Computed properties of Na3LiBe4Sb4 (I4mm)

This crystal was modelled from NaBeAs (P4/nmm) by replacing As by Sb, then replacing 25% of the Na by Li in an ordered pattern.

The geometry is from HSE06 (VASP, 520 eV cutoff) under symmetry constraints. Values from r2SCAN (VASP) and the machine-learned potential PET-OMAD-S follow a separate relaxation.

Computing times, on virtual CPUs of a shared Intel Xeon server
Method | k-points | One run
HSE06 (VASP) | 3×3×3 | 4 min on 6 CPUs
r2SCAN (VASP) | 5×5×5 | 6.3 min on 1 CPU
MGGAC (VASP) | 5×5×5 | 2 min on 2 CPUs
DD-RSH-CAM (VASP) | 3×3×3 | 2.5 min on 8 CPUs
PET-OMAD-S | n/a | under 1 s on 1 CPU
One run is the wall time to compute the 12-atom cell from scratch, at fixed geometry with those k-points, plus any analysis of its bands, orbitals and charges, which differs between methods. One run of DD-RSH-CAM (VASP) leaves out the run for its permittivity. Semilocal runs correct the energies, forces and stresses of HSE06 (VASP) for a coarse k-mesh, and a single run's time leaves them out.

Spin-orbit coupling is left out of the properties listed below, though the crystal holds Sb. The HSE06 k-mesh is coarse, which can put its gap about 0.05 eV off.

data_Na3LiBe4Sb4
_symmetry_space_group_name_H-M 'I4mm'
_symmetry_Int_Tables_number 107
_cell_length_a 5.85
_cell_length_b 5.85
_cell_length_c 14.626
_cell_angle_alpha 90
_cell_angle_beta 90
_cell_angle_gamma 90
loop_
_atom_site_label
_atom_site_fract_x
_atom_site_fract_y
_atom_site_fract_z
Be1 0.2424 0.2424 0.2537
Li1 0 0 0.8834
Na1 0 0 0.4323
Na2 0 0.5 0.0749
Sb1 0 0 0.1494
Sb2 0 0 0.6571
Sb3 0 0.5 0.3566

Band gap (eV): HSE06 gives 1.15, r2SCAN gives 0.82
Formation energy (eV/atom): HSE06 gives −0.234, r2SCAN gives −0.256, PET-OMAD-S gives −0.179
Volume per atom (Å³): HSE06 gives 20.85, r2SCAN gives 20.91, PET-OMAD-S gives 20.46
Bulk modulus (GPa): PET-OMAD-S gives 30
Harmonic-mean electron mass (m_e): r2SCAN gives 0.323

In HSE06 the gap is direct in this ordered cell; the valence edge is mainly Sb p; the conduction edge is mainly Be s and Sb d.

At 0 K, PBEsol in the program VASP finds no imaginary vibration at the zone centre. Its HSE06 energy of mixing from NaBeSb and LiBeSb in the P4/nmm structure is +9 meV/atom.